Relaxed structures: CrMoN2

Superlattices of CrMoN2 and VMoN2 were built with (0001) interfaces. Each has n planes of Cr and then n of V, and n was varied. Each stands free: its atoms and lattice relaxed, so the two kinds of layer share one in-plane lattice. The two pure crystals are given unstrained, in the same structure.

VCrMo2N4 (P-3m1), 2 + 2 superlattice, relaxed in PBE (VASP) (doubtful):
{"group": "P-3m1", "cell": {"a": 2.805, "c": 21.77}, "sites": [["Cr", "2c", 0, 0, 0.3762], ["Mo", "1a", 0, 0, 0], ["Mo", "1b", 0, 0, 0.5], ["Mo", "2c", 0, 0, 0.2526], ["N", "2d", "1/3", "2/3", 0.0668], ["N", "2d", "1/3", "2/3", 0.3187], ["N", "2d", "1/3", "2/3", 0.5664], ["N", "2d", "1/3", "2/3", 0.8145], ["V", "2c", 0, 0, 0.1262]]}
